Relaxed structures: IrWO5

In IrWO5, one O atom in 20 (next to 1 Ir and 1 W) was replaced by N or P. All runs used one cell of 28 atoms, in which the atoms and the lattice relaxed.

IrWO5 (Pm), relaxed in r2SCAN:
{"group": "Pm", "cell": {"a": 3.921, "b": 3.759, "c": 6.475, "beta": 107.61}, "sites": [["Ir", "1a", 0.652, 0, 0.8036], ["O", "1a", 0.1853, 0, 0.8704], ["O", "1a", 0.4948, 0, 0.4892], ["O", "1a", 0.8197, 0, 0.1396], ["O", "1b", 0.3446, 0.5, 0.1901], ["O", "1b", 0.6532, 0.5, 0.8062], ["W", "1a", 0.3504, 0, 0.2008]]}

IrWO5 (started in Pm), relaxed in PBEsol (doubtful: it relaxed to a cell whose proportions differ from the given one's by over 8%):
{"group": "Amm2", "cell": {"a": 3.756, "b": 3.912, "c": 12.32}, "sites": [["Ir", "2a", 0, 0, 0.6514], ["O", "2a", 0, 0, 0.1848], ["O", "2a", 0, 0, 0.4952], ["O", "2a", 0, 0, 0.8193], ["O", "2b", 0.5, 0, 0.3454], ["O", "2b", 0.5, 0, 0.6537], ["W", "2a", 0, 0, 0.3501]]}

IrWO5 (Pm), relaxed in r2SCAN+SOC:
{"group": "Pm", "cell": {"a": 3.919, "b": 3.762, "c": 6.482, "beta": 107.55}, "sites": [["Ir", "1a", 0.6523, 0, 0.8038], ["O", "1a", 0.1855, 0, 0.8706], ["O", "1a", 0.495, 0, 0.4891], ["O", "1a", 0.8197, 0, 0.1399], ["O", "1b", 0.3439, 0.5, 0.1898], ["O", "1b", 0.6531, 0.5, 0.8056], ["W", "1a", 0.3505, 0, 0.2012]]}

IrWO5 (Pm), relaxed in HSE06:
{"group": "Pm", "cell": {"a": 3.913, "b": 3.741, "c": 6.447, "beta": 107.65}, "sites": [["Ir", "1a", 0.1526, 0, 0.8048], ["O", "1a", 0.3198, 0, 0.1399], ["O", "1a", 0.6855, 0, 0.8708], ["O", "1a", 0.9943, 0, 0.4881], ["O", "1b", 0.1529, 0.5, 0.8056], ["O", "1b", 0.8445, 0.5, 0.1902], ["W", "1a", 0.8503, 0, 0.2006]]}

N substituting for O (next to 1 Ir and 1 W) in IrWO5 (Pm), 1 in 20, relaxed in r2SCAN:
28
Lattice="-2.0021 -3.753 -6.1817 2.0021 -3.753 6.1817 -5.804 0 6.2447" pbc="T T T"
O -0.996 -5.63 -1.156
Ir -4.904 -3.753 -1.18
Ir -0.985 -3.753 -1.25
O -0.996 -1.876 -1.156
O -6.834 -3.753 -0.793
O -2.933 -3.753 -0.777
O -4.856 -3.753 0.885
O -0.97 -3.753 0.956
O -2.919 -5.629 1.2
O -2.919 -1.877 1.2
W -2.911 -3.753 1.278
W -6.813 -3.753 1.381
N -6.8 -3.753 3.12
O -2.926 -3.753 3.056
O -2.876 -5.631 4.999
Ir -2.896 -3.753 5.004
Ir 1.043 -3.753 4.972
O -2.876 -1.875 4.999
O -4.841 -3.753 5.408
O -0.928 -3.753 5.408
O 1.019 -3.753 7.049
O -2.869 -3.753 7.061
O -4.817 -5.611 7.373
W -0.909 -3.753 7.45
O -4.817 -1.895 7.373
W -4.841 -3.753 7.488
O -0.911 -3.753 9.231
O -4.776 -3.753 9.271

N substituting for O (next to 1 Ir and 1 W) in IrWO5 (Pm), 1 in 20, relaxed in PBEsol (doubtful: it relaxed to a cell whose proportions differ from the given one's by over 8%):
28
Lattice="-1.9989 -3.7508 -6.1684 1.9989 -3.7508 6.1684 -5.7945 0 6.2312" pbc="T T T"
Ir -4.895 -3.751 -1.183
Ir -0.983 -3.751 -1.247
O -0.996 -5.626 -1.145
O -0.996 -1.875 -1.145
O -6.823 -3.751 -0.791
O -2.929 -3.751 -0.78
O -4.85 -3.751 0.877
O -0.969 -3.751 0.952
O -2.914 -5.626 1.2
O -2.914 -1.875 1.2
W -2.905 -3.751 1.271
W -6.802 -3.751 1.366
N -6.788 -3.751 3.119
O -2.919 -3.751 3.057
O -2.87 -5.628 4.992
Ir -2.892 -3.751 4.987
Ir 1.039 -3.751 4.956
O -2.87 -1.874 4.992
O -4.833 -3.751 5.393
O -0.927 -3.751 5.392
O -2.865 -3.751 7.04
O 1.02 -3.751 7.028
O -4.81 -5.61 7.365
W -0.908 -3.751 7.43
O -4.81 -1.891 7.365
W -4.831 -3.751 7.468
O -0.908 -3.751 9.219
O -4.771 -3.751 9.259

N substituting for O (next to 1 Ir and 1 W) in IrWO5 (Pm), 1 in 20, relaxed in r2SCAN+SOC:
28
Lattice="-2.0034 -3.7525 -6.1881 2.0034 -3.7525 6.1881 -5.8064 0 6.2508" pbc="T T T"
Ir -0.986 -3.752 -1.252
O -0.994 -5.629 -1.166
Ir -4.906 -3.752 -1.18
O -0.994 -1.876 -1.166
O -6.838 -3.752 -0.79
O -2.934 -3.752 -0.775
O -4.858 -3.752 0.885
O -0.97 -3.752 0.951
O -2.919 -5.629 1.202
O -2.919 -1.876 1.202
W -2.912 -3.752 1.281
W -6.816 -3.752 1.381
N -6.804 -3.752 3.122
O -2.926 -3.752 3.059
O -2.879 -5.631 5.005
Ir -2.896 -3.752 5.009
Ir 1.041 -3.752 4.979
O -2.879 -1.874 5.005
O -4.843 -3.752 5.416
O -0.928 -3.752 5.417
O -2.87 -3.752 7.068
O 1.02 -3.752 7.055
O -4.82 -5.611 7.383
O -4.82 -1.894 7.383
W -4.843 -3.752 7.497
W -0.91 -3.752 7.459
O -0.91 -3.752 9.241
O -4.78 -3.752 9.28

N substituting for O (next to 1 Ir and 1 W) in IrWO5 (Pm), 1 in 20, relaxed in HSE06:
28
Lattice="-1.9982 -3.734 -6.1558 1.9982 -3.734 6.1558 -5.7911 0 6.2181" pbc="T T T"
O -0.993 -5.604 -1.163
Ir -4.896 -3.734 -1.167
Ir -0.983 -3.734 -1.231
O -0.993 -1.864 -1.163
O -6.82 -3.734 -0.793
O -2.93 -3.734 -0.771
O -4.844 -3.734 0.882
O -0.97 -3.734 0.947
O -2.914 -5.601 1.197
O -2.914 -1.867 1.197
W -2.906 -3.734 1.272
W -6.798 -3.734 1.38
O -2.918 -3.734 3.036
N -6.784 -3.734 3.105
O -2.872 -5.605 4.977
Ir -2.886 -3.734 4.989
Ir 1.044 -3.734 4.96
O -2.872 -1.863 4.977
O -4.829 -3.734 5.388
O -0.922 -3.734 5.387
O -2.86 -3.734 7.03
O 1.016 -3.734 7.02
O -4.807 -5.579 7.344
O -4.807 -1.889 7.344
W -0.906 -3.734 7.418
W -4.829 -3.734 7.457
O -4.764 -3.734 9.226
O -0.91 -3.734 9.186

P substituting for O (next to 1 Ir and 1 W) in IrWO5 (Pm), 1 in 20, relaxed in r2SCAN:
28
Lattice="-2.0092 -3.7563 -6.3955 2.0092 -3.7563 6.3955 -5.786 0 6.4484" pbc="T T T"
Ir -4.808 -3.756 -1.272
O -0.998 -5.645 -1.057
Ir -0.972 -3.756 -1.142
O -0.998 -1.867 -1.057
O -6.81 -3.756 -0.944
O -2.894 -3.756 -0.703
O -4.825 -3.756 0.752
W -6.802 -3.756 1.094
O -0.983 -3.756 1.181
O -2.938 -5.629 1.273
O -2.938 -1.883 1.273
W -2.923 -3.756 1.403
P -6.776 -3.756 3.224
O -3.009 -3.756 3.186
O -2.844 -5.633 5.122
Ir 0.994 -3.756 5.124
O -2.844 -1.879 5.122
Ir -2.901 -3.756 5.193
O -0.942 -3.756 5.618
O -4.823 -3.756 5.663
O 0.986 -3.756 7.166
O -2.846 -3.756 7.26
O -4.798 -5.598 7.535
O -4.798 -1.915 7.535
W -0.902 -3.756 7.709
W -4.833 -3.756 7.785
O -0.809 -3.756 9.495
O -4.746 -3.756 9.58

P substituting for O (next to 1 Ir and 1 W) in IrWO5 (Pm), 1 in 20, relaxed in PBEsol (doubtful: it relaxed to a cell whose proportions differ from the given one's by over 8%):
28
Lattice="-2.0052 -3.7538 -6.3768 2.0052 -3.7538 6.3768 -5.7809 0 6.4316" pbc="T T T"
Ir -4.796 -3.754 -1.28
Ir -0.97 -3.754 -1.14
O -0.991 -5.642 -1.04
O -6.8 -3.754 -0.957
O -0.991 -1.865 -1.04
O -2.892 -3.754 -0.707
O -4.82 -3.754 0.739
W -6.797 -3.754 1.056
O -0.982 -3.754 1.179
O -2.934 -5.626 1.274
O -2.934 -1.882 1.274
W -2.919 -3.754 1.396
P -6.771 -3.754 3.211
O -2.999 -3.754 3.189
O -2.846 -5.63 5.104
Ir 0.987 -3.754 5.103
O -2.846 -1.878 5.104
Ir -2.899 -3.754 5.173
O -0.943 -3.754 5.599
O -4.816 -3.754 5.656
O 0.984 -3.754 7.143
O -2.85 -3.754 7.235
O -4.796 -5.608 7.544
O -4.796 -1.899 7.544
W -0.904 -3.754 7.682
W -4.83 -3.754 7.766
O -0.803 -3.754 9.477
O -4.755 -3.754 9.569

P substituting for O (next to 1 Ir and 1 W) in IrWO5 (Pm), 1 in 20, relaxed in r2SCAN+SOC:
28
Lattice="-2.0102 -3.7572 -6.4028 2.0102 -3.7572 6.4028 -5.7861 0 6.4549" pbc="T T T"
Ir -4.808 -3.757 -1.278
O -0.997 -5.646 -1.053
Ir -0.971 -3.757 -1.145
O -0.997 -1.869 -1.053
O -6.81 -3.757 -0.944
O -2.893 -3.757 -0.704
O -4.827 -3.757 0.75
W -6.804 -3.757 1.093
O -0.984 -3.757 1.178
O -2.939 -5.631 1.274
O -2.939 -1.884 1.274
W -2.924 -3.757 1.401
P -6.775 -3.757 3.227
O -3.012 -3.757 3.186
O -2.844 -5.634 5.13
Ir 0.995 -3.757 5.13
O -2.844 -1.88 5.13
Ir -2.901 -3.757 5.196
O -0.941 -3.757 5.626
O -4.822 -3.757 5.671
O 0.987 -3.757 7.176
O -2.846 -3.757 7.268
O -4.799 -5.6 7.547
O -4.799 -1.914 7.547
W -0.901 -3.757 7.715
W -4.833 -3.757 7.795
O -0.807 -3.757 9.503
O -4.747 -3.757 9.589

P substituting for O (next to 1 Ir and 1 W) in IrWO5 (Pm), 1 in 20, relaxed in HSE06:
28
Lattice="-2.0019 -3.7367 -6.3704 2.0019 -3.7367 6.3704 -5.7736 0 6.4259" pbc="T T T"
Ir -4.809 -3.737 -1.252
O -0.996 -5.614 -1.091
Ir -0.967 -3.737 -1.107
O -0.996 -1.86 -1.091
O -6.792 -3.737 -0.926
O -2.887 -3.737 -0.687
O -4.815 -3.737 0.762
W -6.785 -3.737 1.133
O -0.988 -3.737 1.181
O -2.929 -5.599 1.275
O -2.929 -1.874 1.275
W -2.921 -3.737 1.399
P -6.761 -3.737 3.222
O -3.004 -3.737 3.17
O -2.837 -5.601 5.115
Ir 1.001 -3.737 5.113
O -2.837 -1.872 5.115
Ir -2.895 -3.737 5.181
O -4.81 -3.737 5.624
O -0.938 -3.737 5.603
O 0.982 -3.737 7.138
O -2.831 -3.737 7.229
O -4.788 -5.546 7.476
O -4.788 -1.927 7.476
W -0.902 -3.737 7.679
W -4.825 -3.737 7.755
O -4.73 -3.737 9.535
O -0.822 -3.737 9.455
